Relaxed structures from a DFT study of O on As's site in GaAs (F-43m)

They can include metastable forms and reference structures, such as a clean host or a free molecule. Learned potentials proposed many of the starting structures, and made any amorphous part.

A periodic cell (As26Ga27O, charge +1), relaxed in r2SCAN:
54
Lattice="-8.502 0 8.502 0 8.502 8.502 -8.502 8.502 0" pbc="T T T"
Ga -2.888 5.723 2.857
Ga -0.279 3.127 3.108
As -4.273 4.254 4.246
As -7.083 7.139 4.155
As -9.964 9.905 4.298
Ga -2.888 2.875 5.72
Ga -5.672 5.672 5.67
Ga -0.03 5.725 5.721
Ga -8.467 8.495 5.652
Ga -2.836 8.494 5.667
Ga -5.657 11.296 5.659
As -9.88 7.052 7.045
As -7.074 4.165 7.139
As -4.257 7.087 7.089
As -12.757 9.856 7.09
As -7.08 9.912 7.082
As -9.918 12.757 7.108
Ga -8.472 5.659 8.486
Ga -2.841 5.674 8.505
Ga -11.278 8.47 8.463
Ga -5.67 8.498 8.502
Ga -8.495 11.323 8.502
Ga -2.829 11.294 8.486
Ga -5.638 14.109 8.469
Ga -16.731 8.6 8.608
Ga -14.275 11.061 8.607
O -15.312 9.63 9.639
As -12.763 7.093 9.842
As -9.974 4.297 9.881
As -7.08 7.076 9.914
As -9.911 9.904 9.906
As -4.248 9.911 9.914
As -12.807 12.665 9.911
As -7.071 12.738 9.905
As -9.826 15.642 9.918
Ga -14.278 8.601 11.061
Ga -5.657 5.658 11.306
Ga -8.489 8.505 11.321
Ga -2.82 8.496 11.301
Ga -11.328 11.324 11.324
Ga -5.671 11.322 11.327
Ga -8.492 14.15 11.324
As -9.915 7.102 12.746
As -12.808 9.906 12.664
As -7.072 9.903 12.745
As -9.897 12.727 12.733
As -12.713 15.553 12.712
As -15.557 12.799 12.809
Ga -11.309 14.142 14.14
Ga -14.132 16.97 14.111
Ga -8.49 11.324 14.163
As -9.833 9.904 15.641
As -12.721 12.715 15.553
As -15.513 15.592 15.596

A periodic cell (As26Ga27O, charge -1), relaxed in r2SCAN:
54
Lattice="-8.502 0 8.502 0 8.502 8.502 -8.502 8.502 0" pbc="T T T"
Ga -5.659 2.849 2.844
Ga -8.508 5.679 2.851
Ga -11.32 8.512 2.858
As -7.084 7.138 4.214
As -9.879 9.948 4.225
As -4.242 4.274 4.26
Ga -8.483 2.854 5.704
Ga -11.326 5.674 5.676
Ga -5.67 5.693 5.669
Ga -14.144 8.511 5.686
Ga -8.514 8.512 5.665
Ga -11.326 11.351 5.677
As -7.039 4.215 7.146
As -9.902 7.08 7.1
As -4.24 7.106 7.09
As -12.779 9.95 7.125
As -7.082 9.93 7.086
As -9.909 12.777 7.093
Ga -11.302 2.855 8.521
Ga -8.489 5.648 8.514
Ga -14.154 5.679 8.494
Ga -11.336 8.513 8.487
Ga -5.662 8.52 8.512
Ga -8.496 11.35 8.506
Ga -11.321 14.193 8.519
Ga -16.804 8.659 8.704
Ga -14.336 11.119 8.697
As -12.789 7.139 9.915
As -7.076 7.094 9.928
O -15.576 9.842 9.935
As -9.915 9.929 9.921
As -4.238 9.932 9.933
As -12.797 12.72 9.894
As -7.077 12.769 9.926
As -9.871 15.64 9.931
As -9.857 4.214 9.964
Ga -14.352 8.664 11.151
Ga -16.812 11.119 11.169
Ga -11.336 5.693 11.333
Ga -8.49 8.521 11.342
Ga -11.352 11.358 11.332
Ga -14.162 14.156 11.342
As -12.798 9.923 12.707
As -15.612 12.721 12.708
As -9.913 7.106 12.762
As -7.07 9.931 12.769
As -9.913 12.746 12.767
As -12.748 15.586 12.757
Ga -11.33 8.537 14.176
Ga -14.174 11.359 14.152
Ga -16.986 14.193 14.182
As -9.859 9.918 15.649
As -12.739 12.748 15.592
As -15.576 15.64 15.634

A periodic cell (As26Ga27O, charge -3), relaxed in r2SCAN:
54
Lattice="-8.502 0 8.502 0 8.502 8.502 -8.502 8.502 0" pbc="T T T"
Ga -8.532 5.633 2.897
As -4.26 4.246 4.239
As -7.07 7.138 4.172
As -9.84 9.94 4.174
Ga -5.745 5.676 5.623
Ga -8.504 8.441 5.627
Ga -11.355 11.292 5.648
Ga -0.003 5.684 5.68
As -4.259 7.059 7.037
As -7.117 4.201 7.088
As -9.939 7.057 7.062
As -7.095 9.883 7.07
As -9.932 12.732 7.067
As -12.826 9.936 7.164
Ga -14.099 5.633 8.471
Ga -8.525 5.635 8.476
Ga -2.82 5.686 8.494
Ga -11.371 8.44 8.501
Ga -5.665 8.457 8.48
Ga -8.501 11.323 8.498
Ga -5.787 2.921 8.682
Ga -16.648 8.576 8.845
As -9.911 4.202 9.887
As -7.084 7.041 9.916
As -12.829 7.141 9.937
As -9.926 9.883 9.906
As -4.248 9.874 9.918
As -7.084 12.746 9.914
As -12.703 12.774 9.943
As -9.892 15.552 9.912
O -15.3 10.887 10.207
Ga -14.826 8.868 10.682
Ga -8.318 2.923 11.217
Ga -11.375 5.678 11.26
Ga -8.518 8.455 11.337
Ga -5.674 11.315 11.327
Ga -11.29 16.964 11.325
Ga -11.419 11.22 11.372
Ga -14.14 14.157 11.364
As -12.978 9.704 12.523
As -9.96 7.059 12.745
As -7.08 9.872 12.756
As -9.935 12.629 12.771
As -15.559 12.774 12.802
As -12.719 15.58 12.781
Ga -11.403 8.601 14.1
Ga -14.129 11.221 14.082
Ga -8.544 11.217 14.24
Ga -11.332 14.079 14.169
Ga -14.174 16.96 14.213
As -12.728 12.628 15.568
As -15.586 15.545 15.61
As -9.81 9.701 15.69
Ga -11.26 11.216 16.958

A periodic cell (As26Ga27O, charge -2, atomic moments summing to 0.6 μB), relaxed in r2SCAN:
54
Lattice="-8.502 0 8.502 0 8.502 8.502 -8.502 8.502 0" pbc="T T T"
Ga -8.164 8.43 0.331
Ga -11.297 8.473 2.823
As -4.273 4.251 4.226
As -7.122 7.13 4.153
As -9.844 9.953 4.159
Ga -2.861 2.809 5.64
Ga -5.726 5.696 5.612
Ga -8.52 8.473 5.622
Ga -0.017 5.665 5.657
As -4.264 7.069 7.049
As -7.102 4.226 7.102
As -9.939 7.082 7.062
As -7.098 9.893 7.063
As -9.937 12.731 7.062
As -12.841 9.951 7.159
Ga -8.524 5.666 8.479
Ga -2.841 5.665 8.481
Ga -11.376 8.475 8.483
Ga -5.671 8.48 8.482
Ga -8.51 11.319 8.488
Ga -14.288 11.404 8.716
As -9.9 4.226 9.901
As -12.848 7.133 9.881
As -7.084 7.067 9.916
As -9.936 9.895 9.904
As -4.245 9.886 9.918
As -7.094 12.739 9.905
As -9.927 15.518 9.922
As -12.715 12.78 9.959
O -15.275 10.713 10.228
Ga -14.818 8.726 10.687
Ga -16.786 11.405 11.216
Ga -11.389 5.697 11.278
Ga -8.517 8.479 11.329
Ga -5.682 11.315 11.319
Ga -11.398 11.249 11.376
Ga -8.551 14.105 11.381
Ga -14.14 14.193 11.364
As -12.921 9.759 12.578
As -9.951 7.071 12.738
As -7.081 9.883 12.757
As -9.928 12.64 12.791
As -15.544 12.778 12.791
As -12.715 15.596 12.787
Ga -11.373 8.568 14.131
Ga -14.126 11.247 14.104
Ga -8.518 11.239 14.246
Ga -11.327 14.102 14.173
Ga -14.177 16.972 14.206
As -12.708 12.638 15.572
As -15.578 15.513 15.576
As -9.792 9.739 15.709
Ga -11.255 11.237 16.983
Ga -14.117 14.103 16.952

A periodic cell (As26Ga27O, atomic moments summing to 0.6 μB), relaxed in r2SCAN:
54
Lattice="-8.502 0 8.502 0 8.502 8.502 -8.502 8.502 0" pbc="T T T"
As -4.251 4.248 4.234
As -7.085 7.126 4.187
As -9.891 9.917 4.219
Ga -8.484 2.831 5.677
Ga -2.836 2.844 5.669
Ga -5.657 5.675 5.652
Ga -8.503 8.49 5.655
As -7.047 4.197 7.124
As -9.904 7.062 7.074
As -4.246 7.093 7.078
As -12.78 9.915 7.111
As -7.078 9.912 7.069
As -9.905 12.752 7.084
Ga -11.316 2.827 8.497
Ga -8.49 5.637 8.49
Ga -2.821 5.674 8.49
Ga -11.326 8.487 8.474
Ga -5.671 8.498 8.5
Ga -8.493 11.323 8.496
Ga -16.806 8.645 8.672
Ga -14.32 11.124 8.659
As -9.883 4.214 9.929
As -12.793 7.124 9.893
As -7.079 7.066 9.911
O -15.534 9.824 9.874
As -9.919 9.909 9.905
As -4.239 9.911 9.911
As -12.793 12.699 9.885
As -7.074 12.748 9.906
As -9.86 15.629 9.916
Ga -14.335 8.646 11.139
Ga -16.886 11.194 11.219
Ga -11.345 5.685 11.331
Ga -8.486 8.504 11.318
Ga -11.342 11.335 11.316
Ga -5.667 11.322 11.324
Ga -14.162 14.141 11.324
Ga -8.5 14.156 11.328
Ga -11.328 16.992 11.334
As -9.906 7.094 12.739
As -12.798 9.909 12.686
As -15.6 12.718 12.715
As -9.907 12.729 12.743
As -12.742 15.563 12.739
As -7.072 9.908 12.754
Ga -14.169 11.331 14.145
Ga -8.501 5.684 14.176
Ga -11.328 8.505 14.158
Ga -11.321 14.15 14.154
Ga -14.145 16.986 14.16
As -9.855 9.906 15.632
As -12.738 12.731 15.571
As -15.567 15.625 15.624
Ga -14.153 14.153 16.98

A periodic cell (As26Ga27O, atomic moments summing to 0.6 μB), relaxed in r2SCAN:
54
Lattice="-8.502 0 8.502 0 8.502 8.502 -8.502 8.502 0" pbc="T T T"
As -4.263 4.248 4.227
As -7.135 7.101 4.217
As -9.909 9.882 4.217
Ga -2.816 2.852 5.63
Ga -5.663 5.693 5.63
Ga -8.543 8.474 5.682
Ga -2.847 8.502 5.658
Ga -5.69 11.327 5.653
As -7.083 4.251 7.072
As -9.951 7.056 7.097
As -4.261 7.09 7.079
As -12.756 9.926 7.066
As -7.109 9.903 7.076
As -9.915 12.754 7.074
Ga -8.517 5.642 8.496
Ga -2.812 5.694 8.479
Ga -11.364 8.498 8.49
Ga -5.691 8.497 8.499
Ga -14.198 11.304 8.514
Ga -8.519 11.321 8.496
Ga -2.84 11.328 8.503
Ga -5.684 14.154 8.493
Ga -16.869 8.621 8.729
As -9.87 4.175 9.927
As -12.832 7.133 9.902
As -7.102 7.069 9.911
As -9.94 9.908 9.912
As -4.266 9.903 9.917
As -7.107 12.739 9.916
As -12.759 12.752 9.899
As -9.902 15.604 9.95
O -15.774 9.709 10.107
Ga -14.415 8.62 11.187
Ga -16.866 11.073 11.186
Ga -5.687 5.643 11.325
Ga -11.347 5.668 11.319
Ga -8.511 8.499 11.323
Ga -11.367 11.325 11.323
Ga -5.688 11.32 11.326
Ga -8.535 14.133 11.349
Ga -11.374 16.976 11.35
As -9.929 7.085 12.741
As -12.833 9.905 12.687
As -15.611 12.681 12.689
As -7.099 9.909 12.754
As -9.948 12.719 12.764
As -12.786 15.557 12.761
Ga -8.507 5.671 14.157
Ga -5.679 8.496 14.175
Ga -8.51 11.325 14.182
Ga -11.363 14.146 14.173
As -9.876 9.906 15.647
As -12.774 12.728 15.588
As -15.594 15.634 15.645

A periodic cell (As26Ga27O, charge -2, atomic moments summing to 0.6 μB), relaxed in r2SCAN:
54
Lattice="-8.502 0 8.502 0 8.502 8.502 -8.502 8.502 0" pbc="T T T"
Ga -6.008 8.404 2.49
Ga -2.817 5.652 2.848
Ga -11.27 8.445 2.833
As -9.814 9.935 4.151
As -4.217 4.208 4.272
As -7.092 6.987 4.259
Ga -8.488 8.463 5.621
Ga -5.648 5.656 5.666
Ga -14.153 8.445 5.719
Ga -11.305 11.272 5.688
As -7.121 4.26 7.041
As -9.948 7.092 7.049
As -4.201 7.062 7.083
As -7.075 9.877 7.069
As -9.895 12.728 7.093
As -12.842 9.938 7.179
Ga -8.526 5.681 8.466
Ga -11.376 8.466 8.507
Ga -5.638 8.472 8.494
Ga -8.484 11.302 8.512
Ga -11.28 14.176 8.542
Ga -5.878 2.925 8.638
Ga -16.354 8.682 9.141
O -15.78 10.737 9.713
As -9.951 4.257 9.87
As -12.736 6.995 9.908
As -7.072 7.06 9.918
As -9.923 9.876 9.924
As -4.207 9.877 9.923
As -12.75 12.724 9.935
As -7.061 12.726 9.926
As -9.825 15.594 9.927
Ga -8.354 2.927 11.113
Ga -5.643 11.299 11.339
Ga -8.491 8.472 11.357
Ga -11.414 11.225 11.367
Ga -8.56 14.083 11.38
Ga -14.134 14.161 11.359
As -12.867 9.713 12.629
As -15.557 12.725 12.742
As -9.905 7.062 12.791
As -7.059 9.881 12.782
As -9.947 12.618 12.777
As -12.718 15.579 12.772
Ga -14.13 11.224 14.082
Ga -11.291 8.572 14.202
Ga -8.549 11.218 14.249
Ga -11.337 14.091 14.166
Ga -16.945 14.176 14.211
As -12.725 12.614 15.555
As -15.563 15.592 15.664
As -9.719 9.703 15.768
Ga -11.24 11.215 16.938
Ga -14.109 14.093 16.938

A periodic cell (As26Ga27O, charge -2, atomic moments summing to 0.6 μB), relaxed in r2SCAN:
54
Lattice="-8.502 0 8.502 0 8.502 8.502 -8.502 8.502 0" pbc="T T T"
Ga -11.279 8.484 2.841
As -7.096 7.054 4.233
As -9.812 9.97 4.154
As -4.237 4.229 4.262
Ga -8.496 8.489 5.624
Ga -5.664 5.685 5.653
Ga -14.16 8.482 5.725
Ga -11.325 11.292 5.679
As -7.108 4.28 7.064
As -9.945 7.116 7.06
As -4.235 7.096 7.083
As -7.076 9.907 7.065
As -9.914 12.741 7.092
As -12.848 9.969 7.194
Ga -8.53 5.697 8.473
Ga -11.378 8.49 8.511
Ga -5.658 8.505 8.506
Ga -8.493 11.321 8.509
Ga -11.304 14.199 8.52
Ga -5.853 2.97 8.69
Ga -16.473 8.584 9.027
As -9.94 4.28 9.893
As -12.772 7.056 9.91
As -7.081 7.078 9.922
As -9.937 9.909 9.929
As -4.215 9.908 9.925
O -15.614 10.812 9.892
As -7.078 12.744 9.925
As -9.867 15.581 9.937
As -12.728 12.782 9.954
Ga -14.611 8.527 10.898
Ga -8.315 2.971 11.15
Ga -11.348 5.687 11.34
Ga -8.497 8.504 11.346
Ga -5.665 11.317 11.339
Ga -11.417 11.258 11.386
Ga -8.551 14.113 11.393
Ga -14.136 14.201 11.371
As -12.895 9.738 12.612
As -9.92 7.096 12.772
As -7.077 9.906 12.789
As -9.937 12.645 12.786
As -15.553 12.78 12.779
As -12.713 15.61 12.79
Ga -14.12 11.259 14.091
Ga -11.32 8.596 14.186
Ga -11.328 14.115 14.176
Ga -16.985 14.197 14.202
Ga -8.542 11.252 14.264
As -12.717 12.646 15.569
As -15.566 15.576 15.636
As -9.74 9.729 15.762
Ga -11.239 11.25 16.96
Ga -14.112 14.112 16.954

A periodic cell (As26Ga27O, charge -3), relaxed in r2SCAN:
54
Lattice="-8.502 0 8.502 0 8.502 8.502 -8.502 8.502 0" pbc="T T T"
Ga -2.852 5.662 2.812
As -7.101 7.021 4.215
As -9.843 9.935 4.158
As -4.245 4.218 4.25
Ga -5.687 5.661 5.641
Ga -8.508 8.441 5.605
Ga -5.646 11.216 5.569
Ga -11.325 11.28 5.669
As -7.128 4.243 7.029
As -9.958 7.063 7.039
As -4.228 7.058 7.056
As -7.098 9.863 7.058
As -9.917 12.74 7.078
As -12.834 9.937 7.154
Ga -8.54 5.643 8.455
Ga -11.386 8.445 8.491
Ga -5.661 8.45 8.479
Ga -8.502 11.305 8.488
Ga -11.301 14.189 8.536
Ga -5.846 2.927 8.619
Ga -16.387 8.837 9.104
O -15.744 10.85 9.758
As -9.966 4.246 9.871
As -12.779 7.026 9.897
As -7.093 7.033 9.902
As -9.932 9.868 9.898
As -4.248 9.874 9.913
As -12.752 12.729 9.924
As -7.092 12.734 9.905
As -9.847 15.629 9.882
Ga -14.567 8.539 10.933
Ga -8.377 2.929 11.153
Ga -8.516 8.449 11.335
Ga -11.43 11.212 11.35
Ga -5.677 11.31 11.32
Ga -14.146 14.148 11.346
Ga -11.295 16.945 11.318
Ga -8.584 14.115 11.353
As -12.911 9.701 12.591
As -15.567 12.731 12.744
As -9.932 7.053 12.771
As -7.082 9.873 12.75
As -9.953 12.607 12.755
As -12.726 15.564 12.766
Ga -11.315 8.611 14.18
Ga -8.557 11.2 14.242
Ga -11.345 14.065 14.151
Ga -16.952 14.185 14.199
Ga -14.172 16.944 14.2
As -12.737 12.609 15.547
As -15.606 15.625 15.648
As -9.71 9.674 15.79
Ga -11.254 11.201 16.944
Ga -14.143 14.114 16.917

A periodic cell (As26Ga27O, charge -3), relaxed in r2SCAN:
54
Lattice="-8.502 0 8.502 0 8.502 8.502 -8.502 8.502 0" pbc="T T T"
Ga -11.288 8.462 2.831
As -7.093 7.064 4.217
As -9.836 9.956 4.167
As -4.248 4.24 4.253
Ga -5.692 5.684 5.645
Ga -8.505 8.46 5.62
Ga -14.165 8.46 5.715
Ga -11.33 11.299 5.669
As -7.118 4.254 7.052
As -9.947 7.078 7.055
As -4.229 7.075 7.062
As -7.092 9.883 7.071
As -9.917 12.75 7.085
As -12.829 9.957 7.166
Ga -8.53 5.659 8.472
Ga -11.381 8.46 8.5
Ga -5.656 8.468 8.488
Ga -8.498 11.321 8.5
Ga -11.303 14.2 8.533
Ga -5.831 2.948 8.651
Ga -16.456 8.756 9.04
As -9.948 4.255 9.886
As -12.785 7.069 9.916
As -7.085 7.055 9.917
As -9.928 9.885 9.909
As -4.24 9.886 9.924
O -15.615 10.862 9.892
As -7.083 12.748 9.914
As -12.731 12.756 9.941
As -9.86 15.611 9.908
Ga -14.629 8.639 10.882
Ga -8.348 2.953 11.173
Ga -11.355 5.685 11.313
Ga -8.511 8.47 11.346
Ga -5.671 11.322 11.329
Ga -11.42 11.229 11.366
Ga -8.562 14.127 11.376
Ga -14.14 14.166 11.359
As -12.925 9.717 12.581
As -9.934 7.075 12.774
As -7.071 9.884 12.764
As -9.944 12.628 12.773
As -15.556 12.76 12.772
As -12.722 15.583 12.779
Ga -14.137 11.232 14.084
Ga -11.329 8.629 14.172
Ga -8.541 11.224 14.249
Ga -11.337 14.086 14.165
Ga -16.967 14.197 14.201
As -12.727 12.628 15.56
As -15.591 15.606 15.641
As -9.725 9.707 15.776
Ga -14.121 14.129 16.941
Ga -11.25 11.224 16.961

A periodic cell (As26Ga27O, charge -2, atomic moments summing to 0.6 μB), relaxed in r2SCAN:
54
Lattice="-8.502 0 8.502 0 8.502 8.502 -8.502 8.502 0" pbc="T T T"
Ga -2.866 5.668 2.815
As -4.269 4.231 4.245
As -7.129 7.042 4.22
As -9.852 9.955 4.164
Ga -5.701 5.667 5.647
Ga -8.525 8.47 5.617
Ga -5.658 11.238 5.587
Ga -11.355 11.303 5.668
Ga -8.494 14.175 5.688
As -9.969 7.088 7.042
As -7.139 4.249 7.07
As -4.258 7.064 7.071
As -7.11 9.887 7.064
As -9.934 12.737 7.083
As -12.855 9.946 7.169
Ga -8.552 5.682 8.465
Ga -11.394 8.465 8.493
Ga -5.683 8.474 8.488
Ga -2.778 11.233 8.465
Ga -8.52 11.31 8.501
Ga -11.33 14.177 8.52
Ga -5.867 2.904 8.668
Ga -16.504 8.61 9.01
As -9.948 4.248 9.878
As -12.795 7.046 9.892
As -7.104 7.061 9.915
As -9.95 9.882 9.911
As -4.257 9.883 9.918
O -15.628 10.616 9.895
As -12.768 12.749 9.946
As -7.102 12.731 9.913
As -9.893 15.578 9.929
Ga -14.647 8.535 10.874
Ga -8.349 2.912 11.151
Ga -8.527 8.473 11.342
Ga -5.69 11.308 11.328
Ga -11.309 16.974 11.335
Ga -11.431 11.236 11.36
Ga -8.575 14.099 11.373
Ga -14.157 14.186 11.361
As -12.926 9.738 12.595
As -9.945 7.062 12.765
As -7.097 9.885 12.765
As -9.962 12.629 12.772
As -15.572 12.751 12.752
As -12.734 15.591 12.781
Ga -11.351 8.56 14.171
Ga -8.555 11.235 14.241
Ga -11.354 14.09 14.161
Ga -14.183 16.968 14.207
As -12.744 12.629 15.555
As -15.587 15.573 15.625
As -9.768 9.733 15.754
Ga -14.141 14.099 16.944

A periodic cell (As63Ga64O, charge -2, atomic moments summing to 0.6 μB), relaxed in r2SCAN:
128
Lattice="-11.336 0 11.336 0 11.336 11.336 -11.336 11.336 0" pbc="T T T"
Ga -5.629 5.63 0.003
Ga -11.007 11.248 0.327
Ga -14.111 11.317 2.823
Ga -11.361 8.483 2.89
As -12.628 12.781 4.142
As -4.242 4.246 4.243
As -7.098 7.089 4.238
As -9.91 9.992 4.151
Ga -8.549 8.546 5.604
Ga -11.321 11.31 5.625
Ga -14.115 14.15 5.609
Ga -11.334 5.63 5.706
Ga -5.679 5.669 5.658
Ga -14.16 8.48 5.68
Ga -16.984 11.331 5.688
As -7.097 9.923 7.049
As -7.093 4.246 7.095
As -9.916 7.087 7.086
As -4.258 7.085 7.078
As -12.75 9.927 7.077
As -9.912 12.748 7.06
As -15.582 12.776 7.092
As -12.746 15.581 7.074
Ga -14.153 5.635 8.519
Ga -8.515 5.656 8.52
Ga -2.846 5.65 8.491
Ga -16.992 8.481 8.512
Ga -11.337 8.504 8.492
Ga -5.681 8.52 8.483
Ga -14.178 11.328 8.494
Ga -8.501 11.331 8.483
Ga -11.326 14.153 8.487
Ga -8.485 16.973 8.492
Ga -11.331 19.816 8.504
Ga -11.351 2.765 8.586
Ga -19.849 11.316 8.562
Ga -17.065 14.149 8.559
As -12.758 7.099 9.915
As -7.082 7.088 9.919
As -15.596 9.927 9.923
As -9.915 9.917 9.919
As -4.242 9.906 9.919
As -12.757 12.748 9.916
As -7.075 12.74 9.916
As -15.599 15.581 9.927
As -9.921 15.573 9.917
As -12.76 18.394 9.913
As -9.927 4.232 9.963
As -18.53 12.781 10.046
Ga -14.086 2.765 11.32
Ga -11.346 5.683 11.326
Ga -19.782 8.483 11.311
Ga -14.18 8.504 11.336
Ga -8.5 8.498 11.343
Ga -11.337 11.332 11.335
Ga -5.65 11.328 11.339
Ga -14.185 14.154 11.347
Ga -8.492 14.159 11.331
Ga -16.992 17.018 11.347
Ga -11.325 17.004 11.347
Ga -14.168 19.818 11.34
Ga -17.046 11.31 11.353
Ga -19.945 14.259 11.575
As -12.709 4.231 12.745
As -15.588 7.087 12.756
As -9.91 7.078 12.762
As -12.752 9.917 12.758
As -7.076 9.916 12.759
As -18.522 9.993 12.764
As -15.611 12.748 12.761
As -9.916 12.748 12.756
As -4.22 12.738 12.756
As -18.368 15.639 12.804
As -12.754 15.573 12.751
As -7.078 15.571 12.759
As -15.58 18.415 12.769
As -9.918 18.433 12.754
As -12.76 21.188 12.754
O -20.951 13.566 13.059
Ga -20.498 11.579 13.512
Ga -17.068 8.547 14.125
Ga -22.435 14.26 14.065
Ga -14.152 5.656 14.157
Ga -11.329 8.498 14.172
Ga -14.188 11.331 14.172
Ga -8.495 11.332 14.177
Ga -17.062 14.111 14.234
Ga -11.34 14.16 14.18
Ga -5.651 14.151 14.165
Ga -19.8 17.038 14.209
Ga -14.18 16.973 14.187
Ga -8.511 17.003 14.161
Ga -16.976 19.851 14.186
As -18.614 12.63 15.393
As -12.753 7.087 15.59
As -15.623 9.924 15.576
As -9.912 9.916 15.597
As -12.755 12.741 15.597
As -7.074 12.743 15.598
As -15.59 15.549 15.6
As -21.204 15.639 15.642
As -9.913 15.571 15.595
As -12.759 18.365 15.621
As -18.385 18.45 15.622
As -15.553 21.268 15.601
Ga -17.1 11.4 16.908
Ga -19.774 14.111 16.946
Ga -14.189 8.52 16.992
Ga -11.333 11.328 17.023
Ga -14.175 14.148 17.037
Ga -8.507 14.15 17.022
Ga -22.661 17.018 17.017
Ga -16.989 16.978 17.019
Ga -19.822 19.851 17.032
As -12.753 9.906 18.431
As -15.59 12.703 18.417
As -18.409 15.549 18.418
As -21.239 18.414 18.428
As -15.571 18.396 18.438
As -9.916 12.737 18.453
As -12.732 15.536 18.465
As -18.407 21.268 18.454
Ga -16.972 14.147 19.832
Ga -14.11 11.358 19.898
As -18.386 18.365 21.25
As -21.254 21.186 21.248
As -15.544 15.535 21.276
As -12.595 12.611 21.412

A periodic cell (As63Ga64O, charge +1), relaxed in r2SCAN:
128
Lattice="-11.336 0 11.336 0 11.336 11.336 -11.336 11.336 0" pbc="T T T"
Ga -5.681 2.842 2.839
Ga -11.335 8.515 2.833
Ga -5.694 8.53 2.849
Ga -2.888 5.722 2.871
Ga -0.278 3.114 3.111
As -7.107 7.095 4.245
As -9.915 10.006 4.162
As -4.283 4.27 4.268
As -12.806 12.741 4.3
Ga -8.507 8.546 5.638
Ga -5.713 11.343 5.634
Ga -2.888 2.876 5.722
Ga -11.331 5.669 5.667
Ga -5.696 5.694 5.688
Ga -0.038 5.722 5.72
Ga -2.855 8.532 5.687
Ga -11.315 11.338 5.672
Ga -8.503 14.152 5.673
As -7.104 4.25 7.09
As -9.911 7.083 7.085
As -4.262 7.1 7.095
As -12.744 9.914 7.07
As -7.099 9.935 7.088
As -15.615 12.75 7.111
As -9.926 12.761 7.091
As -12.771 15.608 7.117
Ga -11.338 2.831 8.508
Ga -5.693 2.856 8.527
Ga -8.507 5.636 8.546
Ga -2.856 5.695 8.53
Ga -11.329 8.5 8.496
Ga -5.676 8.513 8.509
Ga -0.017 8.529 8.526
Ga -14.153 11.338 8.491
Ga -8.51 11.345 8.512
Ga -2.801 11.343 8.544
Ga -11.342 14.178 8.513
Ga -8.502 16.99 8.491
As -12.745 7.075 9.91
As -7.098 7.091 9.93
As -15.559 9.902 9.895
As -9.924 9.92 9.92
As -4.255 9.936 9.931
As -18.427 12.713 9.923
As -12.753 12.753 9.92
As -7.085 12.76 9.919
As -15.594 15.587 9.939
As -9.918 15.589 9.92
As -12.749 18.432 9.94
As -9.921 4.159 10.001
Ga -5.714 5.638 11.34
Ga -11.314 5.678 11.331
Ga -14.156 8.497 11.332
Ga -8.509 8.512 11.343
Ga -2.807 8.546 11.341
Ga -16.975 11.31 11.308
Ga -11.334 11.34 11.338
Ga -5.678 11.345 11.343
Ga -14.169 14.164 11.344
Ga -8.505 14.17 11.338
Ga -2.84 14.151 11.334
Ga -11.329 17.005 11.344
Ga -5.66 16.99 11.334
Ga -19.949 13.902 11.445
Ga -22.399 11.452 11.451
O -20.973 12.472 12.468
As -12.801 4.305 12.737
As -15.613 7.114 12.746
As -18.43 9.929 12.712
As -12.755 9.924 12.75
As -15.598 12.747 12.745
As -15.588 18.419 12.745
As -9.914 18.435 12.746
As -12.663 21.34 12.747
As -9.929 7.097 12.761
As -7.086 9.921 12.757
As -9.921 12.756 12.754
As -4.258 12.763 12.759
As -18.504 15.495 12.753
As -12.753 15.588 12.751
As -7.087 15.59 12.75
Ga -19.955 11.452 13.896
Ga -8.499 5.679 14.146
Ga -2.84 11.335 14.146
Ga -11.344 8.519 14.177
Ga -5.664 8.499 14.162
Ga -14.169 11.347 14.163
Ga -8.504 11.34 14.167
Ga -17.013 14.167 14.17
Ga -11.337 14.172 14.169
Ga -14.17 17.004 14.165
Ga -8.512 17.005 14.161
As -18.51 12.753 15.496
As -12.77 7.116 15.603
As -15.595 9.941 15.582
As -9.917 9.923 15.588
As -12.752 12.755 15.586
As -7.087 12.753 15.587
As -21.239 15.642 15.633
As -15.587 15.578 15.577
As -9.919 15.588 15.585
As -18.414 18.411 15.578
As -12.743 18.421 15.575
As -15.573 21.25 15.576
Ga -8.5 8.497 16.988
Ga -11.33 11.346 17.002
Ga -5.659 11.337 16.987
Ga -14.171 14.165 17.004
Ga -8.511 14.165 17.002
Ga -16.994 16.997 16.994
Ga -14.161 19.83 16.993
As -12.75 9.939 18.427
As -15.587 12.745 18.419
As -9.912 12.747 18.429
As -18.414 15.581 18.406
As -12.744 15.579 18.419
As -15.579 18.416 18.412
As -21.249 18.45 18.445
As -18.399 21.237 18.393
Ga -17 14.165 19.832
Ga -14.162 16.997 19.826
Ga -16.993 19.829 19.826
Ga -19.812 22.646 19.808
As -15.574 15.58 21.247
As -18.401 18.393 21.232
As -12.662 12.752 21.342
As -21.216 21.264 21.262
Ga -19.811 19.81 22.643
